Computed properties of Na4H8O4IBr2Cl (Pm)

This crystal was derived from LiH2OCl (Cmcm) by replacing 75% of the Cl by Br in an ordered pattern, then replacing 33.3% of the Br by I in an ordered pattern, then replacing Li by Na.

Method
Structure relaxed by PBEsol in the program VASP. Also run on that structure: the hybrid HSE06@PBE (GPAW). Relaxed separately: the machine-learned potential SevenNet-0.

Computing times, on virtual CPUs of a shared server
Method | k-points | One run
PBEsol (VASP) | 4×4×3 | not given
MS2 (GPAW) | 4×4×3 | 17 min on 8 CPUs
HSE06@PBE (GPAW) | 2×2×2 | 2.4 min on 4 CPUs
SevenNet-0 | n/a | under 1 s on 1 CPU
One run is the wall time to compute the 20-atom cell from scratch, at fixed geometry with those k-points, plus any analysis of its bands, orbitals and charges, which differs between methods.

Spin-orbit coupling is left out of the properties listed below, though the crystal holds I. The formation energy's elemental references include the Br2 molecule and the I2 molecule.

Structure
Monoclinic, Pm (No. 6), with a = 6.097 Å, b = 8.481 Å, c = 6.100 Å, β = 91.4°
H 2c (0.705, 0.325, 0.085), 2c (0.106, 0.164, 0.736), 2c (0.885, 0.326, 0.269), 2c (0.285, 0.163, 0.923)
Na 2c (0.501, 0.232, 0.503), 1a (0.844, 0, 0.168), 1b (0.180, 1/2, 0.814)
O 2c (0.241, 0.220, 0.786), 2c (0.755, 0.265, 0.217)
I 1b (0.203, 1/2, 0.310)
Cl 1a (0.318, 0, 0.200)
Br 1a (0.813, 0, 0.678), 1b (0.687, 1/2, 0.792)

Properties
Property | PBEsol | HSE06@PBE | SevenNet-0
Band gap (eV) | 3.98 | 5.14 | n/a
Formation energy (eV/atom) | −1.318 | n/a | −1.309
Volume per atom (Å³) | 15.77 | n/a | 16.73
Bulk modulus (GPa) | n/a | n/a | 16

In PBEsol the gap is indirect; the valence edge is mainly I p and Br p. SCAN in the program VASP has no result, as its relaxation didn't settle in 14 steps.

Stability
At 0 K, SevenNet-0 finds no imaginary vibration in a supercell of 80 atoms.